Relaxed structures: HfTi3Si4

A uniaxial stress strained HfTi3Si4 along [100]. Positive strain is tensile. Indices refer to the conventional cell of the ordered crystal (Pmmm). The atoms and the rest of the lattice relaxed, so that the only stress is the imposed one.

HfTi3Si4 (Pmmm), -1% uniaxial strain along [100], relaxed in r2SCAN (VASP):
{"group": "Pmmm", "cell": {"a": 3.659, "b": 4.321, "c": 7.658}, "sites": [["Hf", "1b", 0.5, 0, 0], ["Si", "2q", 0, 0, 0.2586], ["Si", "2t", 0.5, 0.5, 0.2548], ["Ti", "1d", 0.5, 0, 0.5], ["Ti", "1e", 0, 0.5, 0], ["Ti", "1g", 0, 0.5, 0.5]]}

HfTi3Si4 (Pmmm), -1% uniaxial strain along [100], relaxed in PBEsol (VASP):
{"group": "Pmmm", "cell": {"a": 3.641, "b": 4.267, "c": 7.636}, "sites": [["Hf", "1b", 0.5, 0, 0], ["Si", "2q", 0, 0, 0.259], ["Si", "2t", 0.5, 0.5, 0.2552], ["Ti", "1d", 0.5, 0, 0.5], ["Ti", "1e", 0, 0.5, 0], ["Ti", "1g", 0, 0.5, 0.5]]}

HfTi3Si4 (Pmmm), -2% uniaxial strain along [100], relaxed in r2SCAN (VASP):
{"group": "Pmmm", "cell": {"a": 3.623, "b": 4.339, "c": 7.682}, "sites": [["Hf", "1b", 0.5, 0, 0], ["Si", "2q", 0, 0, 0.2588], ["Si", "2t", 0.5, 0.5, 0.2546], ["Ti", "1d", 0.5, 0, 0.5], ["Ti", "1e", 0, 0.5, 0], ["Ti", "1g", 0, 0.5, 0.5]]}

HfTi3Si4 (Pmmm), -2% uniaxial strain along [100], relaxed in PBEsol (VASP):
{"group": "Pmmm", "cell": {"a": 3.604, "b": 4.292, "c": 7.656}, "sites": [["Hf", "1b", 0.5, 0, 0], ["Si", "2q", 0, 0, 0.2593], ["Si", "2t", 0.5, 0.5, 0.2551], ["Ti", "1d", 0.5, 0, 0.5], ["Ti", "1e", 0, 0.5, 0], ["Ti", "1g", 0, 0.5, 0.5]]}

HfTi3Si4 (Pmmm), -3% uniaxial strain along [100], relaxed in r2SCAN (VASP):
{"group": "Pmmm", "cell": {"a": 3.586, "b": 4.356, "c": 7.708}, "sites": [["Hf", "1b", 0.5, 0, 0], ["Si", "2q", 0, 0, 0.259], ["Si", "2t", 0.5, 0.5, 0.2545], ["Ti", "1d", 0.5, 0, 0.5], ["Ti", "1e", 0, 0.5, 0], ["Ti", "1g", 0, 0.5, 0.5]]}

HfTi3Si4 (Pmmm), -3% uniaxial strain along [100], relaxed in PBEsol (VASP):
{"group": "Pmmm", "cell": {"a": 3.567, "b": 4.31, "c": 7.683}, "sites": [["Hf", "1b", 0.5, 0, 0], ["Si", "2q", 0, 0, 0.2595], ["Si", "2t", 0.5, 0.5, 0.2549], ["Ti", "1d", 0.5, 0, 0.5], ["Ti", "1e", 0, 0.5, 0], ["Ti", "1g", 0, 0.5, 0.5]]}

HfTi3Si4 (Pmmm), -3% uniaxial strain along [100], other dimensions held, relaxed in r2SCAN (VASP):
{"group": "Pmmm", "cell": {"a": 3.586, "b": 4.298, "c": 7.641}, "sites": [["Hf", "1b", 0.5, 0, 0], ["Si", "2q", 0, 0, 0.2589], ["Si", "2t", 0.5, 0.5, 0.2547], ["Ti", "1d", 0.5, 0, 0.5], ["Ti", "1e", 0, 0.5, 0], ["Ti", "1g", 0, 0.5, 0.5]]}

HfTi3Si4 (Pmmm), -3% uniaxial strain along [100], other dimensions held, relaxed in PBEsol (VASP):
{"group": "Pmmm", "cell": {"a": 3.567, "b": 4.241, "c": 7.618}, "sites": [["Hf", "1b", 0.5, 0, 0], ["Si", "2q", 0, 0, 0.2593], ["Si", "2t", 0.5, 0.5, 0.2551], ["Ti", "1d", 0.5, 0, 0.5], ["Ti", "1e", 0, 0.5, 0], ["Ti", "1g", 0, 0.5, 0.5]]}
